Relaxed structures: Y2BiTe

In Y2BiTe, every Y atom was replaced by Er, Yb or Lu. Each began in the structure of Y2BiTe, and the atoms and the lattice relaxed within its symmetry.

Y2BiTe (R-3m), relaxed in rVV10+U (VASP):
{"group": "R-3m", "cell": {"a": 4.466, "c": 21.755}, "sites": [["Bi", "3a", 0, 0, 0], ["Te", "3b", 0, 0, 0.5], ["Y", "6c", 0, 0, 0.2506]]}

Y2BiTe (R-3m), relaxed in MS-PBEl (VASP):
{"group": "R-3m", "cell": {"a": 4.422, "c": 21.577}, "sites": [["Bi", "3a", 0, 0, 0], ["Te", "3b", 0, 0, 0.5], ["Y", "6c", 0, 0, 0.2511]]}

Er2BiTe (R-3m), spin-polarized, relaxed in HSE06 (our DFT code):
{"group": "R-3m", "cell": {"a": 4.378, "c": 21.381}, "sites": [["Bi", "3a", 0, 0, 0], ["Er", "6c", 0, 0, 0.251], ["Te", "3b", 0, 0, 0.5]]}

Yb2BiTe (R-3m), relaxed in rVV10+U (VASP) (doubtful: it relaxed to a cell whose proportions differ from the given one's by over 8%):
{"group": "R-3m", "cell": {"a": 4.362, "c": 24.321}, "sites": [["Bi", "3a", 0, 0, 0], ["Te", "3b", 0, 0, 0.5], ["Yb", "6c", 0, 0, 0.2445]]}

Yb2BiTe (R-3m), relaxed in r2SCAN (VASP) (doubtful: it relaxed to a cell whose proportions differ from the given one's by over 8%):
{"group": "R-3m", "cell": {"a": 4.296, "c": 23.886}, "sites": [["Bi", "3a", 0, 0, 0], ["Te", "3b", 0, 0, 0.5], ["Yb", "6c", 0, 0, 0.2452]]}

Yb2BiTe (R-3m), relaxed in HSE06 (our DFT code):
{"group": "R-3m", "cell": {"a": 4.369, "c": 24.135}, "sites": [["Bi", "3a", 0, 0, 0], ["Te", "3b", 0, 0, 0.5], ["Yb", "6c", 0, 0, 0.2457]]}

Lu2BiTe (R-3m), relaxed in rVV10+U (VASP):
{"group": "R-3m", "cell": {"a": 4.391, "c": 21.359}, "sites": [["Bi", "3a", 0, 0, 0], ["Lu", "6c", 0, 0, 0.2503], ["Te", "3b", 0, 0, 0.5]]}

Lu2BiTe (R-3m), relaxed in r2SCAN (VASP):
{"group": "R-3m", "cell": {"a": 4.338, "c": 21.115}, "sites": [["Bi", "3a", 0, 0, 0], ["Lu", "6c", 0, 0, 0.2509], ["Te", "3b", 0, 0, 0.5]]}

Lu2BiTe (R-3m), relaxed in MS-PBEl (VASP):
{"group": "R-3m", "cell": {"a": 4.279, "c": 21.223}, "sites": [["Bi", "3a", 0, 0, 0], ["Lu", "6c", 0, 0, 0.2502], ["Te", "3b", 0, 0, 0.5]]}

Lu2BiTe (R-3m), relaxed in HSE06 (our DFT code):
{"group": "R-3m", "cell": {"a": 4.342, "c": 21.107}, "sites": [["Bi", "3a", 0, 0, 0], ["Lu", "6c", 0, 0, 0.2508], ["Te", "3b", 0, 0, 0.5]]}

Er2BiTe (R-3m), held on the lattice of Y2BiTe, spin-polarized, relaxed in PBEsol (our DFT code):
{"group": "R-3m", "cell": {"a": 4.367, "c": 21.252}, "sites": [["Bi", "3a", 0, 0, 0], ["Er", "6c", 0, 0, 0.2509], ["Te", "3b", 0, 0, 0.5]]}

Er2BiTe (R-3m), held on the lattice of Y2BiTe, spin-polarized, relaxed in r2SCAN (VASP):
{"group": "R-3m", "cell": {"a": 4.425, "c": 21.575}, "sites": [["Bi", "3a", 0, 0, 0], ["Er", "6c", 0, 0, 0.252], ["Te", "3b", 0, 0, 0.5]]}

Er2BiTe (R-3m), held on the lattice of Y2BiTe, spin-polarized, relaxed in HSE06 (our DFT code):
{"group": "R-3m", "cell": {"a": 4.41, "c": 21.465}, "sites": [["Bi", "3a", 0, 0, 0], ["Er", "6c", 0, 0, 0.2512], ["Te", "3b", 0, 0, 0.5]]}
